Relaxed structures: ZrO2

In ZrO2 at 3 GPa, every Zr atom was replaced by Sn or Hf. Each began in the structure of ZrO2, and the atoms and the lattice relaxed at 3 GPa within its symmetry.

SnO2 (Fm-3m), at 3 GPa, relaxed in PBE (ABINIT) (doubtful):
{"group": "Fm-3m", "cell": {"a": 5.116}, "sites": [["O", "8c", 0.25, 0.25, 0.25], ["Sn", "4a", 0, 0, 0]]}

HfO2 (Fm-3m), at 3 GPa, relaxed in PBE (ABINIT):
{"group": "Fm-3m", "cell": {"a": 5.063}, "sites": [["Hf", "4a", 0, 0, 0], ["O", "8c", 0.25, 0.25, 0.25]]}
